Relaxed structures: In2GaAs3

In In2GaAs3, every As atom was replaced by P or Sb. Each began in the structure of In2GaAs3, and the atoms and the lattice relaxed within its symmetry.

In2GaP3 (I-4m2), relaxed in LDA (VASP):
{"group": "I-4m2", "cell": {"a": 4.013, "c": 17.142}, "sites": [["Ga", "2a", 0, 0, 0], ["In", "4e", 0, 0, 0.3375], ["P", "2c", 0, 0.5, 0.25], ["P", "4f", 0, 0.5, 0.5743]]}

In2GaSb3 (I-4m2), relaxed in LDA (VASP):
{"group": "I-4m2", "cell": {"a": 4.472, "c": 19.009}, "sites": [["Ga", "2a", 0, 0, 0], ["In", "4e", 0, 0, 0.3368], ["Sb", "2c", 0, 0.5, 0.25], ["Sb", "4f", 0, 0.5, 0.576]]}

In2GaP3 (I-4m2), held on the lattice of In2GaAs3, relaxed in LDA (VASP):
{"group": "I-4m2", "cell": {"a": 4.163, "c": 17.746}, "sites": [["Ga", "2a", 0, 0, 0], ["In", "4e", 0, 0, 0.3372], ["P", "2c", 0, 0.5, 0.25], ["P", "4f", 0, 0.5, 0.5751]]}
